Relaxed structures: Bi

In pure Bi, every Bi atom was replaced by P or As. Each began in the structure of Bi, and the atoms and the lattice relaxed within its symmetry.

Bi (R-3m), relaxed in vdW-DF3-opt1 (Quantum ESPRESSO):
{"group": "R-3m", "cell": {"a": 4.547, "c": 11.761}, "sites": [["Bi", "6c", 0, 0, 0.2359]]}

P (R-3m), relaxed in PBEsol (VASP):
{"group": "R-3m", "cell": {"a": 3.441, "c": 8.838}, "sites": [["P", "6c", 0, 0, 0.2331]]}

P (R-3m), relaxed in vdW-DF3-opt1 (Quantum ESPRESSO):
{"group": "R-3m", "cell": {"a": 3.481, "c": 9.181}, "sites": [["P", "6c", 0, 0, 0.2298]]}

P (R-3m), relaxed in r2SCAN (VASP):
{"group": "R-3m", "cell": {"a": 3.46, "c": 9.334}, "sites": [["P", "6c", 0, 0, 0.2272]]}

As (R-3m), relaxed in PBEsol (VASP):
{"group": "R-3m", "cell": {"a": 3.788, "c": 10.092}, "sites": [["As", "6c", 0, 0, 0.2305]]}

As (R-3m), relaxed in LDA (ABINIT):
{"group": "R-3m", "cell": {"a": 3.761, "c": 9.971}, "sites": [["As", "6c", 0, 0, 0.2308]]}

As (R-3m), relaxed in vdW-DF3-opt1 (Quantum ESPRESSO):
{"group": "R-3m", "cell": {"a": 3.785, "c": 10.372}, "sites": [["As", "6c", 0, 0, 0.2283]]}
